Relaxed structures from a DFT study of interstitial As in WSe2 (P63/mmc)

They can include metastable forms and reference structures, such as a clean host or a free molecule. Learned potentials proposed many of the starting structures, and made any amorphous part.

A periodic cell (AsSe76W38, charge +3), relaxed in r2SCAN+rVV10:
115
Lattice="-11.5501 -8.5737 0 -13.2001 5.7158 0 -6.6001 0 -13.1509" pbc="T T T"
Se -16.477 -7.606 -11.454
Se -24.762 -4.754 -11.504
Se -21.466 -4.75 -11.502
Se -18.149 -4.756 -11.502
Se -14.831 -4.747 -11.503
Se -26.383 -1.896 -11.501
Se -23.102 -1.904 -11.512
Se -19.802 -1.918 -11.504
Se -16.494 -1.916 -11.507
Se -13.194 -1.892 -11.507
Se -9.907 -1.904 -11.504
Se -21.454 0.933 -11.504
Se -18.149 0.929 -11.506
Se -24.741 0.959 -11.505
Se -14.865 0.955 -11.507
Se -11.574 0.965 -11.505
Se -8.272 0.97 -11.454
Se -19.803 3.786 -11.454
Se -16.497 3.808 -11.503
W -18.15 -6.643 -9.815
W -14.802 -6.637 -9.821
W -26.41 -3.801 -9.837
W -23.108 -3.801 -9.842
W -19.803 -3.821 -9.838
W -16.494 -3.819 -9.838
W -13.191 -3.798 -9.842
W -21.456 -0.963 -9.843
W -18.145 -0.966 -9.844
W -14.852 -0.951 -9.846
W -8.272 -0.962 -9.815
W -24.739 -0.95 -9.841
W -11.546 -0.939 -9.84
W -19.799 1.847 -9.825
W -23.09 1.91 -9.84
W -16.515 1.905 -9.839
W -13.217 1.909 -9.843
W -9.953 1.933 -9.822
W -18.132 4.752 -9.816
Se -16.48 -7.609 -8.174
Se -18.148 -4.751 -8.163
Se -11.543 -4.757 -8.179
Se -21.466 -4.749 -8.164
Se -14.831 -4.744 -8.164
Se -26.38 -1.896 -8.163
Se -23.099 -1.904 -8.173
Se -19.799 -1.912 -8.18
Se -16.493 -1.909 -8.179
Se -13.198 -1.893 -8.18
Se -9.911 -1.906 -8.164
Se -21.455 0.934 -8.167
Se -18.147 0.928 -8.165
Se -14.861 0.951 -8.18
Se -11.576 0.963 -8.164
Se -8.271 0.967 -8.174
Se -19.802 3.787 -8.176
Se -16.494 3.804 -8.163
Se -13.208 3.816 -8.18
Se -18.142 -6.674 -4.971
Se -14.856 -6.662 -4.987
Se -11.548 -6.645 -4.975
Se -23.079 -3.825 -4.976
Se -19.774 -3.821 -4.987
Se -16.489 -3.809 -4.97
Se -13.203 -3.786 -4.985
Se -9.895 -3.792 -4.983
Se -21.439 -0.952 -4.986
Se -18.152 -0.965 -4.97
Se -8.25 -0.954 -4.978
Se -4.97 -0.963 -4.987
Se -14.857 -0.949 -4.971
Se -11.55 -0.947 -4.971
Se -19.807 1.899 -4.972
Se -16.519 1.886 -4.986
Se -13.202 1.893 -4.988
Se -9.883 1.89 -4.986
Se -14.87 4.751 -4.976
W -13.218 -7.61 -3.334
W -21.397 -4.791 -3.329
W -18.133 -4.768 -3.308
W -14.835 -4.763 -3.311
W -8.259 -4.768 -3.311
W -11.551 -4.705 -3.325
W -23.078 -1.896 -3.335
W -19.803 -1.919 -3.311
W -16.498 -1.907 -3.304
W -13.204 -1.892 -3.306
W -9.894 -1.895 -3.307
W -6.611 -1.908 -3.309
W -18.159 0.939 -3.308
W -8.242 0.943 -3.308
W -4.94 0.943 -3.313
W -14.856 0.961 -3.312
W -11.546 0.963 -3.313
W -16.548 3.779 -3.329
W -13.199 3.785 -3.335
Se -11.546 -6.644 -1.696
Se -23.077 -3.827 -1.697
Se -14.872 4.748 -1.697
Se -14.852 -6.666 -1.647
Se -19.776 -3.823 -1.646
Se -16.485 -3.813 -1.643
Se -13.201 -3.787 -1.644
Se -9.896 -3.791 -1.646
Se -6.609 -3.818 -1.646
Se -21.443 -0.954 -1.647
Se -18.156 -0.966 -1.643
Se -8.248 -0.954 -1.638
Se -4.967 -0.962 -1.648
Se -14.855 -0.942 -1.643
Se -11.548 -0.94 -1.646
Se -16.519 1.889 -1.647
Se -13.201 1.898 -1.648
Se -9.884 1.892 -1.648
Se -6.588 1.897 -1.646
As -0.001 -0.001 0

A periodic cell (AsSe76W38, charge +2, atomic moments summing to 0.8 μB), relaxed in r2SCAN+rVV10:
115
Lattice="-11.5501 -8.5737 0 -13.2001 5.7158 0 -6.6001 0 -13.1509" pbc="T T T"
Se -18.136 -4.76 -11.474
Se -14.831 -4.752 -11.46
Se -24.766 -4.745 -11.495
Se -21.461 -4.749 -11.497
Se -26.394 -1.881 -11.458
Se -23.11 -1.897 -11.502
Se -19.803 -1.914 -11.502
Se -16.497 -1.915 -11.497
Se -13.196 -1.894 -11.499
Se -9.895 -1.892 -11.499
Se -21.456 0.948 -11.504
Se -18.151 0.944 -11.504
Se -24.749 0.964 -11.485
Se -14.867 0.963 -11.505
Se -11.564 0.969 -11.505
Se -16.502 3.834 -11.476
Se -16.405 -7.553 -11.378
Se -8.224 0.989 -11.431
Se -19.77 3.826 -11.429
W -18.12 -6.634 -9.77
W -26.402 -3.799 -9.81
W -23.104 -3.798 -9.836
W -19.803 -3.813 -9.829
W -16.494 -3.802 -9.81
W -13.19 -3.785 -9.816
W -21.455 -0.954 -9.842
W -18.149 -0.955 -9.842
W -24.735 -0.944 -9.816
W -14.853 -0.942 -9.841
W -11.544 -0.933 -9.838
W -8.264 -0.949 -9.805
W -23.089 1.92 -9.834
W -19.802 1.866 -9.824
W -16.515 1.913 -9.832
W -13.213 1.913 -9.842
W -9.94 1.934 -9.82
W -18.116 4.786 -9.772
W -14.782 -6.617 -9.738
Se -21.465 -4.749 -8.161
Se -11.533 -4.744 -8.162
Se -23.086 -1.902 -8.164
Se -19.802 -1.901 -8.177
Se -16.499 -1.885 -8.168
Se -13.196 -1.873 -8.17
Se -9.91 -1.897 -8.159
Se -21.454 0.943 -8.167
Se -18.154 0.938 -8.165
Se -14.859 0.959 -8.178
Se -11.57 0.967 -8.165
Se -8.268 0.972 -8.157
Se -19.803 3.795 -8.161
Se -13.195 3.81 -8.169
Se -16.468 -7.594 -8.104
Se -18.153 -4.729 -8.135
Se -14.827 -4.701 -8.116
Se -26.348 -1.904 -8.117
Se -16.486 3.8 -8.139
Se -18.155 -6.668 -4.982
Se -14.864 -6.658 -5.012
Se -11.547 -6.653 -4.99
Se -23.082 -3.83 -4.994
Se -19.78 -3.825 -4.986
Se -16.491 -3.817 -4.973
Se -13.196 -3.796 -4.986
Se -9.897 -3.801 -4.984
Se -21.44 -0.961 -4.991
Se -18.154 -0.985 -4.981
Se -14.851 -0.973 -4.983
Se -11.548 -0.957 -4.974
Se -8.264 -0.956 -4.987
Se -5.002 -0.954 -5.033
Se -16.523 1.843 -5.035
Se -19.817 1.887 -4.989
Se -13.197 1.871 -5.015
Se -9.886 1.891 -4.99
Se -14.882 4.736 -5.046
W -13.234 -7.644 -3.378
W -16.568 3.759 -3.413
W -13.23 3.776 -3.38
W -21.411 -4.792 -3.331
W -18.137 -4.771 -3.309
W -14.835 -4.771 -3.318
W -8.261 -4.778 -3.317
W -11.549 -4.724 -3.326
W -23.086 -1.909 -3.346
W -19.806 -1.925 -3.313
W -16.497 -1.915 -3.31
W -13.201 -1.903 -3.309
W -9.895 -1.904 -3.308
W -6.616 -1.914 -3.335
W -18.16 0.927 -3.335
W -14.856 0.944 -3.341
W -8.246 0.94 -3.315
W -4.948 0.941 -3.341
W -11.547 0.956 -3.322
Se -14.945 4.695 -1.773
Se -14.848 -6.692 -1.674
Se -11.579 -6.684 -1.722
Se -23.126 -3.847 -1.719
Se -6.602 -3.821 -1.666
Se -21.455 -0.966 -1.652
Se -18.154 -0.964 -1.652
Se -4.956 -0.976 -1.693
Se -14.854 -0.943 -1.653
Se -16.519 1.894 -1.691
Se -13.214 1.902 -1.677
Se -9.889 1.891 -1.653
Se -6.584 1.887 -1.656
Se -19.786 -3.827 -1.646
Se -16.483 -3.821 -1.646
Se -13.199 -3.802 -1.647
Se -9.895 -3.806 -1.647
Se -8.241 -0.961 -1.648
Se -11.548 -0.944 -1.648
As -0.001 0 0.001

A periodic cell (AsSe36W18, charge +1, atomic moments summing to 1.4 μB), relaxed in r2SCAN+rVV10:
55
Lattice="9.9001 0 0 4.95 8.5737 0 0 0 13.1509" pbc="T T T"
Se 1.693 0.93 1.48
Se 4.907 0.921 1.48
Se 8.248 0.942 1.471
Se 3.305 3.805 1.544
Se 6.597 3.85 1.476
Se 9.911 3.845 1.481
Se 4.991 6.635 1.477
Se 11.51 6.634 1.481
Se 8.247 6.656 1.551
W 9.985 1.944 3.085
W 6.502 1.952 3.082
W 13.2 7.497 3.085
W 3.299 1.875 3.184
W 8.248 4.723 3.183
W 4.972 4.766 3.182
W 11.531 4.761 3.184
W 6.577 7.622 3.183
W 9.91 7.616 3.186
Se 8.244 0.941 4.444
Se 1.636 0.959 4.839
Se 4.967 0.955 4.84
Se 3.308 3.806 4.839
Se 6.599 3.786 4.844
Se 9.906 3.782 4.84
Se 4.938 6.666 4.843
Se 8.248 6.656 4.838
Se 11.567 6.667 4.841
As 8.253 0.919 6.721
Se 3.307 1.863 8.385
Se 4.963 4.732 8.38
Se 8.255 4.73 8.377
Se 11.552 4.731 8.384
Se 6.608 7.581 8.377
Se 9.899 7.581 8.376
Se 6.529 1.917 8.463
Se 9.987 1.915 8.463
Se 13.209 7.489 8.456
W 3.315 3.781 10.041
W 8.258 6.633 10.041
W 1.691 0.899 10.072
W 4.933 0.899 10.07
W 8.262 0.92 10.062
W 6.608 3.814 10.072
W 9.909 3.815 10.07
W 4.986 6.618 10.072
W 11.533 6.626 10.069
Se 3.309 1.882 11.721
Se 6.601 1.871 11.708
Se 9.913 1.872 11.709
Se 4.948 4.724 11.725
Se 8.256 4.74 11.726
Se 11.569 4.726 11.72
Se 6.621 7.575 11.726
Se 9.889 7.574 11.724
Se 13.205 7.581 11.71

A periodic cell (AsSe36W18, charge +1, atomic moments summing to 1.4 μB), relaxed in r2SCAN+rVV10:
55
Lattice="9.9001 0 0 4.95 8.5737 0 0 0 13.1509" pbc="T T T"
As 7.996 4.949 0.088
Se 1.598 1.002 1.78
Se 4.918 0.995 1.794
Se 8.204 0.997 1.78
Se 9.885 3.842 1.816
Se 3.251 3.862 1.786
Se 4.912 6.716 1.78
Se 11.512 6.728 1.781
Se 6.469 3.8 1.894
Se 8.217 6.821 1.903
W 3.251 1.943 3.443
W 13.164 7.663 3.443
W 6.554 1.903 3.491
W 9.85 1.939 3.454
W 4.865 4.828 3.48
W 8.198 4.808 3.475
W 11.507 4.821 3.454
W 6.52 7.69 3.481
W 9.894 7.687 3.491
Se 1.604 1.017 5.119
Se 4.893 1.008 5.141
Se 8.225 0.984 5.125
Se 3.236 3.845 5.114
Se 6.543 3.851 5.122
Se 9.858 3.859 5.107
Se 4.896 6.723 5.134
Se 8.208 6.728 5.124
Se 11.535 6.715 5.125
Se 6.577 1.876 8.03
Se 9.892 1.87 8.029
Se 4.896 4.791 8.032
Se 8.25 4.772 8.022
Se 11.582 4.801 8.033
Se 6.545 7.659 8.026
Se 9.929 7.662 8.029
Se 3.281 1.917 8.095
Se 13.189 7.64 8.104
W 6.507 3.776 9.633
W 10 3.761 9.641
W 8.241 6.794 9.63
W 1.616 0.951 9.733
W 4.956 0.959 9.734
W 8.239 0.998 9.735
W 3.291 3.847 9.736
W 4.962 6.672 9.735
W 11.527 6.678 9.738
Se 8.264 4.768 10.992
Se 3.281 1.913 11.39
Se 6.58 1.941 11.39
Se 9.894 1.924 11.399
Se 4.957 4.761 11.389
Se 11.53 4.767 11.396
Se 6.605 7.621 11.394
Se 9.867 7.625 11.391
Se 13.19 7.638 11.39

A periodic cell (AsSe36W18, charge +2, atomic moments summing to 0.7 μB), relaxed in r2SCAN+rVV10:
55
Lattice="9.9001 0 0 4.95 8.5737 0 0 0 13.1509" pbc="T T T"
As 2.839 2.195 0.229
Se 6.633 3.812 1.748
Se 9.914 3.811 1.741
Se 8.271 6.643 1.745
Se 4.973 0.939 1.767
Se 8.249 0.948 1.764
Se 4.981 6.654 1.768
Se 11.547 6.677 1.753
Se 1.55 0.857 1.859
Se 3.333 3.95 1.878
W 3.297 1.899 3.44
W 6.601 1.91 3.422
W 9.869 1.935 3.445
W 8.276 4.744 3.417
W 11.506 4.778 3.449
W 9.896 7.61 3.424
W 13.21 7.599 3.415
W 5.029 4.775 3.462
W 6.631 7.542 3.461
Se 1.65 0.937 5.083
Se 8.242 0.934 5.081
Se 4.949 0.956 5.079
Se 3.316 3.821 5.083
Se 6.647 3.795 5.106
Se 9.907 3.809 5.12
Se 8.289 6.639 5.108
Se 4.959 6.667 5.118
Se 11.554 6.684 5.091
Se 3.317 1.895 8.059
Se 6.644 1.918 8.055
Se 9.874 1.911 8.06
Se 4.982 4.779 8.06
Se 8.256 4.762 8.117
Se 11.527 4.774 8.057
Se 6.595 7.585 8.059
Se 9.913 7.574 8.053
Se 13.2 7.613 8.105
W 1.588 0.909 9.676
W 5.058 0.891 9.676
W 3.308 3.896 9.679
W 8.258 0.964 9.752
W 6.596 3.803 9.755
W 9.926 3.799 9.755
W 4.967 6.661 9.754
W 8.259 6.69 9.753
W 11.543 6.654 9.752
Se 3.34 1.878 11.079
Se 6.605 1.893 11.415
Se 9.909 1.891 11.408
Se 4.944 4.756 11.414
Se 8.254 4.762 11.409
Se 11.56 4.753 11.418
Se 6.598 7.627 11.412
Se 9.913 7.614 11.418
Se 13.199 7.612 11.412

A periodic cell (AsSe36W18, charge +2, atomic moments summing to 0.7 μB), relaxed in r2SCAN+rVV10:
55
Lattice="9.9001 0 0 4.95 8.5737 0 0 0 13.1509" pbc="T T T"
Se 8.247 0.936 1.45
Se 8.247 6.653 1.442
Se 1.634 0.938 1.482
Se 4.959 0.94 1.483
Se 3.297 3.788 1.482
Se 6.61 3.832 1.452
Se 9.884 3.832 1.45
Se 11.556 6.648 1.469
Se 4.93 6.651 1.478
W 3.29 1.88 3.125
W 6.639 1.944 3.104
W 9.848 1.945 3.104
W 4.958 4.739 3.133
W 11.527 4.745 3.129
W 8.243 4.768 3.145
W 6.61 7.555 3.119
W 9.882 7.553 3.117
W 13.184 7.612 3.146
Se 1.512 0.889 4.711
Se 5.079 0.887 4.701
Se 8.247 0.961 4.791
Se 3.293 3.842 4.779
Se 6.612 3.816 4.816
Se 9.885 3.818 4.816
Se 4.943 6.644 4.797
Se 11.548 6.64 4.807
Se 8.25 6.655 4.826
As 3.313 1.503 6.31
Se 6.596 1.898 8.306
Se 9.911 1.896 8.307
Se 4.947 4.766 8.304
Se 8.256 4.766 8.309
Se 11.558 4.768 8.301
Se 6.598 7.633 8.308
Se 9.906 7.63 8.303
Se 13.199 7.619 8.306
Se 3.306 1.939 8.645
W 1.586 0.916 10.043
W 5.034 0.911 10.043
W 8.257 0.968 9.964
W 6.596 3.809 9.963
W 9.925 3.807 9.965
W 3.306 3.928 10.046
W 4.969 6.667 9.965
W 8.258 6.697 9.965
W 11.54 6.665 9.966
Se 8.257 4.767 11.601
Se 13.2 7.619 11.612
Se 3.306 1.916 11.662
Se 6.637 1.92 11.658
Se 9.871 1.915 11.658
Se 4.99 4.789 11.663
Se 11.519 4.79 11.665
Se 6.596 7.59 11.659
Se 9.906 7.587 11.662

A periodic cell (AsSe36W18, charge +3), relaxed in HSE06:
55
Lattice="9.9001 0 0 4.95 8.5737 0 0 0 13.1509" pbc="T T T"
Se 1.655 0.963 1.727
Se 4.953 0.96 1.698
Se 8.243 0.962 1.726
Se 3.307 3.819 1.698
Se 6.601 3.82 1.686
Se 9.901 3.829 1.695
Se 4.95 6.657 1.72
Se 8.26 6.669 1.694
Se 11.545 6.669 1.696
W 8.24 4.762 3.348
W 11.552 4.762 3.348
W 9.897 7.625 3.348
W 3.325 1.922 3.353
W 6.571 1.929 3.353
W 9.895 1.925 3.358
W 4.953 4.732 3.36
W 6.61 7.61 3.357
W 13.183 7.611 3.361
Se 1.662 0.963 4.991
Se 4.953 0.963 5.011
Se 8.241 0.964 4.994
Se 3.308 3.813 5.015
Se 6.6 3.814 5.019
Se 9.901 3.824 5.002
Se 4.953 6.663 4.999
Se 8.255 6.671 5.003
Se 11.547 6.67 5.005
Se 3.303 1.904 8.14
Se 6.594 1.903 8.141
Se 9.897 1.91 8.145
Se 4.948 4.751 8.142
Se 8.249 4.759 8.126
Se 11.541 4.76 8.129
Se 6.608 7.61 8.149
Se 9.896 7.611 8.134
Se 13.188 7.61 8.155
W 4.954 0.949 9.797
W 1.667 0.962 9.783
W 8.24 0.965 9.787
W 3.298 3.813 9.797
W 6.61 3.812 9.796
W 9.896 3.84 9.784
W 4.956 6.649 9.786
W 8.278 6.644 9.792
W 11.523 6.65 9.792
Se 3.305 1.905 11.447
Se 9.901 1.915 11.425
Se 4.949 4.745 11.45
Se 11.542 4.754 11.447
Se 6.608 7.614 11.419
Se 9.895 7.613 11.447
Se 13.194 7.612 11.414
Se 6.59 1.905 11.451
Se 8.248 4.754 11.458
As 14.843 8.57 13.149

A periodic cell (AsSe36W18, charge +2, net moment 1 μB), relaxed in HSE06:
55
Lattice="9.9001 0 0 4.95 8.5737 0 0 0 13.1509" pbc="T T T"
Se 4.935 0.959 1.733
Se 8.277 0.96 1.747
Se 3.296 3.805 1.735
Se 6.586 3.81 1.709
Se 9.894 3.811 1.728
Se 4.964 6.684 1.742
Se 8.241 6.671 1.726
Se 11.535 6.663 1.723
Se 1.724 1.005 1.808
W 3.339 1.932 3.434
W 6.578 1.912 3.368
W 9.914 1.917 3.402
W 4.941 4.744 3.378
W 8.226 4.753 3.369
W 11.542 4.757 3.377
W 6.611 7.631 3.399
W 9.887 7.618 3.375
W 13.18 7.609 3.377
Se 4.976 0.945 5.048
Se 8.24 0.954 5.016
Se 6.585 3.805 5.028
Se 9.886 3.825 5.029
Se 4.945 6.666 5.019
Se 8.248 6.658 5.027
Se 11.539 6.667 5.022
Se 1.667 0.964 5.057
Se 3.304 3.842 5.056
Se 3.311 1.907 8.122
Se 6.602 1.915 8.117
Se 9.905 1.907 8.125
Se 4.963 4.748 8.115
Se 11.545 4.731 8.088
Se 8.264 4.768 8.116
Se 6.61 7.619 8.128
Se 9.873 7.629 8.096
Se 13.183 7.609 8.087
W 8.239 0.943 9.745
W 11.51 6.642 9.71
W 4.936 6.657 9.742
W 1.669 0.965 9.767
W 4.963 0.955 9.769
W 3.308 3.817 9.767
W 6.623 3.82 9.776
W 9.908 3.83 9.767
W 8.272 6.662 9.776
Se 13.125 7.569 11.336
Se 3.315 1.911 11.422
Se 6.609 1.903 11.418
Se 9.886 1.889 11.402
Se 4.956 4.763 11.416
Se 8.263 4.764 11.435
Se 11.553 4.769 11.41
Se 6.573 7.614 11.398
Se 9.914 7.614 11.411
As 9.898 0 13.148

A periodic cell (AsSe36W18, charge +1, net moment 2 μB), relaxed in HSE06:
55
Lattice="9.9001 0 0 4.95 8.5737 0 0 0 13.1509" pbc="T T T"
Se 6.593 3.802 1.74
Se 9.9 3.802 1.743
Se 8.252 6.665 1.738
Se 11.545 6.663 1.738
Se 1.709 0.998 1.81
Se 4.952 0.962 1.764
Se 8.211 0.995 1.791
Se 3.312 3.799 1.751
Se 4.953 6.689 1.759
W 3.334 1.924 3.447
W 6.566 1.928 3.438
W 9.898 1.909 3.419
W 4.954 4.747 3.398
W 8.236 4.753 3.386
W 11.55 4.75 3.388
W 6.616 7.626 3.405
W 9.892 7.611 3.392
W 13.175 7.626 3.398
Se 9.898 3.82 5.041
Se 4.949 6.675 5.029
Se 8.255 6.656 5.041
Se 11.544 6.657 5.037
Se 4.958 0.929 5.079
Se 1.662 0.957 5.063
Se 8.242 0.956 5.056
Se 3.308 3.837 5.066
Se 6.594 3.83 5.065
Se 3.306 1.917 8.107
Se 6.595 1.917 8.104
Se 9.9 1.899 8.115
Se 8.255 4.744 8.079
Se 11.541 4.736 8.079
Se 4.951 4.754 8.103
Se 6.608 7.617 8.089
Se 9.892 7.644 8.065
Se 13.187 7.616 8.081
W 1.675 0.948 9.746
W 8.233 0.947 9.739
W 9.895 3.827 9.746
W 8.284 6.645 9.706
W 11.515 6.649 9.697
W 4.951 6.665 9.726
W 4.957 0.963 9.752
W 3.299 3.823 9.757
W 6.613 3.821 9.758
Se 13.141 7.575 11.334
Se 3.305 1.911 11.406
Se 6.598 1.908 11.406
Se 9.896 1.885 11.385
Se 4.95 4.771 11.401
Se 8.256 4.772 11.404
Se 11.537 4.774 11.393
Se 6.638 7.578 11.354
Se 9.898 7.612 11.38
As 0.001 0.001 13.147

A periodic cell (AsSe36W18, net moment 1 μB), relaxed in HSE06:
55
Lattice="9.9001 0 0 4.95 8.5737 0 0 0 13.1509" pbc="T T T"
Se 1.656 0.944 1.487
Se 4.945 0.935 1.508
Se 8.24 0.938 1.492
Se 3.328 3.798 1.488
Se 6.583 3.795 1.489
Se 9.902 3.816 1.483
Se 4.954 6.639 1.495
Se 8.257 6.677 1.478
Se 11.539 6.675 1.476
W 3.297 1.896 3.14
W 6.582 1.897 3.14
W 9.895 1.887 3.121
W 8.211 4.781 3.107
W 11.585 4.777 3.103
W 6.606 7.594 3.123
W 13.19 7.581 3.121
W 4.951 4.74 3.156
W 9.893 7.599 3.152
Se 1.671 0.908 4.745
Se 8.216 0.894 4.735
Se 9.906 3.904 4.662
Se 4.945 0.944 4.8
Se 3.297 3.805 4.8
Se 6.612 3.801 4.802
Se 4.954 6.658 4.791
Se 8.239 6.661 4.795
Se 11.559 6.656 4.793
Se 9.783 2.225 6.683
Se 3.282 1.883 8.394
Se 6.618 1.875 8.4
Se 11.53 4.748 8.401
Se 4.958 4.756 8.4
Se 8.269 4.751 8.402
Se 6.61 7.625 8.394
Se 9.895 7.603 8.412
Se 13.194 7.636 8.397
As 9.912 1.86 8.819
W 4.953 0.973 10.042
W 3.294 3.797 10.035
W 6.628 3.788 10.04
W 11.582 6.65 10.046
W 4.956 6.693 10.038
W 1.778 0.874 10.143
W 8.144 0.888 10.146
W 9.903 3.925 10.143
W 8.223 6.644 10.052
Se 3.353 1.929 11.734
Se 6.548 1.917 11.738
Se 9.907 1.89 11.712
Se 4.956 4.758 11.65
Se 8.203 4.775 11.738
Se 11.602 4.779 11.731
Se 6.601 7.551 11.739
Se 9.899 7.609 11.662
Se 13.198 7.559 11.735

A periodic cell (AsSe36W18, charge -1), relaxed in HSE06:
55
Lattice="9.9001 0 0 4.95 8.5737 0 0 0 13.1509" pbc="T T T"
Se 9.9 3.818 1.442
Se 1.674 0.935 1.464
Se 4.945 0.937 1.51
Se 8.226 0.929 1.464
Se 3.334 3.789 1.476
Se 6.569 3.782 1.475
Se 4.953 6.642 1.498
Se 8.257 6.692 1.457
Se 11.543 6.687 1.46
W 3.288 1.894 3.138
W 6.598 1.886 3.137
W 9.894 1.866 3.069
W 4.95 4.734 3.146
W 8.2 4.788 3.063
W 11.59 4.781 3.067
W 6.612 7.604 3.113
W 9.895 7.594 3.141
W 13.184 7.598 3.114
Se 9.897 3.881 4.57
Se 1.636 0.927 4.746
Se 8.262 0.922 4.745
Se 4.949 0.939 4.792
Se 3.284 3.808 4.788
Se 6.623 3.8 4.786
Se 11.561 6.65 4.779
Se 4.954 6.663 4.774
Se 8.24 6.653 4.777
Se 9.898 2.524 6.719
Se 3.269 1.876 8.408
Se 6.622 1.866 8.407
Se 4.951 4.745 8.409
Se 8.294 4.728 8.443
Se 11.502 4.734 8.445
Se 6.607 7.61 8.415
Se 9.89 7.588 8.431
Se 13.188 7.62 8.413
As 9.905 1.859 8.788
W 8.162 0.88 10.149
W 4.948 0.962 10.05
W 3.293 3.793 10.052
W 6.62 3.782 10.052
W 8.22 6.635 10.078
W 11.576 6.646 10.074
W 4.951 6.673 10.052
W 1.749 0.871 10.151
W 9.902 3.893 10.204
Se 3.345 1.915 11.735
Se 6.548 1.905 11.735
Se 9.9 1.862 11.743
Se 4.953 4.745 11.669
Se 6.59 7.547 11.748
Se 9.893 7.608 11.681
Se 13.203 7.553 11.746
Se 8.183 4.766 11.761
Se 11.612 4.774 11.758

A periodic cell (AsSe36W18, charge -3), relaxed in HSE06:
55
Lattice="9.9001 0 0 4.95 8.5737 0 0 0 13.1509" pbc="T T T"
Se 1.66 0.96 1.806
Se 4.955 0.988 1.8
Se 8.243 0.955 1.81
Se 3.329 3.812 1.808
Se 6.585 3.805 1.817
Se 9.905 3.796 1.787
Se 4.946 6.675 1.804
Se 8.237 6.682 1.787
Se 11.561 6.681 1.794
W 11.554 4.744 3.431
W 8.245 4.756 3.433
W 9.886 7.647 3.427
W 3.306 1.915 3.495
W 6.586 1.918 3.505
W 9.9 1.901 3.469
W 4.957 4.748 3.511
W 6.588 7.621 3.467
W 13.203 7.621 3.47
Se 1.652 0.954 5.116
Se 4.947 0.951 5.119
Se 8.254 0.957 5.115
Se 3.29 3.822 5.117
Se 6.626 3.824 5.122
Se 9.904 3.829 5.084
Se 4.952 6.676 5.12
Se 8.268 6.667 5.073
Se 11.523 6.662 5.071
Se 9.898 1.897 8.026
Se 8.224 4.75 8.023
Se 11.56 4.752 8.026
Se 6.595 7.616 8.028
Se 9.902 7.621 8.025
Se 13.198 7.62 8.027
Se 3.326 1.912 8.073
Se 6.582 1.906 8.071
Se 4.946 4.744 8.061
W 9.893 3.827 9.634
W 8.263 6.656 9.639
W 11.545 6.659 9.649
W 4.964 0.927 9.717
W 1.648 0.951 9.674
W 8.26 0.95 9.678
W 3.296 3.829 9.713
W 6.605 3.817 9.712
W 4.949 6.673 9.675
Se 3.289 1.892 11.35
Se 9.904 1.902 11.336
Se 8.264 4.77 11.327
Se 11.521 4.763 11.336
Se 6.605 7.619 11.335
Se 9.895 7.585 11.344
Se 13.191 7.614 11.341
Se 6.612 1.891 11.357
Se 4.945 4.778 11.357
As 14.848 8.572 13.148

A periodic cell (AsSe36W18, charge -2, net moment 1 μB), relaxed in HSE06:
55
Lattice="9.9001 0 0 4.95 8.5737 0 0 0 13.1509" pbc="T T T"
Se 1.684 0.979 1.824
Se 4.95 0.984 1.8
Se 8.247 0.959 1.806
Se 3.321 3.807 1.802
Se 6.582 3.802 1.802
Se 9.901 3.797 1.782
Se 4.949 6.673 1.804
Se 8.238 6.679 1.78
Se 11.552 6.675 1.783
W 11.547 4.747 3.427
W 8.24 4.755 3.423
W 9.884 7.634 3.425
W 3.315 1.922 3.502
W 6.586 1.916 3.489
W 9.911 1.903 3.463
W 4.951 4.747 3.489
W 6.601 7.634 3.458
W 13.193 7.62 3.451
Se 4.957 0.941 5.115
Se 1.658 0.957 5.118
Se 8.256 0.954 5.1
Se 3.288 3.833 5.115
Se 6.613 3.819 5.107
Se 9.898 3.829 5.078
Se 4.952 6.679 5.098
Se 8.262 6.663 5.071
Se 11.525 6.66 5.068
Se 9.898 1.895 8.047
Se 11.561 4.741 8.029
Se 8.237 4.755 8.037
Se 6.593 7.619 8.044
Se 9.893 7.632 8.029
Se 13.192 7.617 8.026
Se 3.324 1.913 8.076
Se 6.588 1.911 8.073
Se 4.952 4.745 8.066
W 11.534 6.652 9.642
W 4.966 0.939 9.719
W 8.248 0.94 9.687
W 1.656 0.953 9.694
W 3.302 3.827 9.717
W 6.61 3.818 9.722
W 9.898 3.827 9.656
W 4.939 6.671 9.681
W 8.263 6.658 9.655
Se 9.9 1.901 11.339
Se 8.268 4.772 11.342
Se 11.529 4.767 11.342
Se 6.602 7.615 11.338
Se 9.9 7.59 11.344
Se 13.166 7.595 11.32
Se 3.298 1.899 11.361
Se 6.612 1.895 11.364
Se 4.949 4.776 11.362
As -0.001 -0.001 13.148

A periodic cell (AsSe36W18, charge +1), relaxed in HSE06:
55
Lattice="9.9001 0 0 4.95 8.5737 0 0 0 13.1509" pbc="T T T"
As 2.789 2.245 0.169
Se 4.964 0.939 1.826
Se 8.244 0.947 1.794
Se 6.625 3.804 1.787
Se 9.912 3.809 1.776
Se 4.976 6.658 1.79
Se 8.277 6.656 1.787
Se 11.546 6.674 1.79
Se 1.594 0.889 1.867
Se 3.326 3.899 1.9
W 8.27 4.747 3.435
W 13.21 7.596 3.432
W 3.312 1.888 3.476
W 6.598 1.895 3.451
W 9.873 1.925 3.455
W 5.012 4.774 3.47
W 11.511 4.777 3.466
W 6.621 7.562 3.464
W 9.911 7.615 3.461
Se 1.641 0.936 5.087
Se 4.962 0.95 5.113
Se 8.251 0.93 5.085
Se 3.316 3.827 5.089
Se 6.639 3.8 5.103
Se 9.9 3.807 5.11
Se 8.277 6.642 5.103
Se 4.961 6.669 5.11
Se 11.563 6.679 5.1
Se 11.525 4.777 8.049
Se 3.313 1.896 8.054
Se 6.639 1.92 8.057
Se 9.869 1.91 8.053
Se 4.997 4.779 8.058
Se 8.264 4.759 8.12
Se 6.601 7.575 8.056
Se 9.91 7.575 8.052
Se 13.206 7.611 8.105
W 1.586 0.909 9.653
W 5.043 0.898 9.665
W 8.257 0.966 9.733
W 6.605 3.801 9.743
W 9.936 3.793 9.741
W 3.309 3.898 9.655
W 4.979 6.657 9.738
W 8.265 6.69 9.74
W 11.539 6.654 9.729
Se 3.312 1.893 11.064
Se 6.599 1.889 11.388
Se 9.911 1.879 11.377
Se 4.948 4.751 11.383
Se 8.267 4.757 11.381
Se 11.572 4.758 11.384
Se 6.602 7.627 11.383
Se 9.916 7.62 11.388
Se 13.201 7.609 11.375
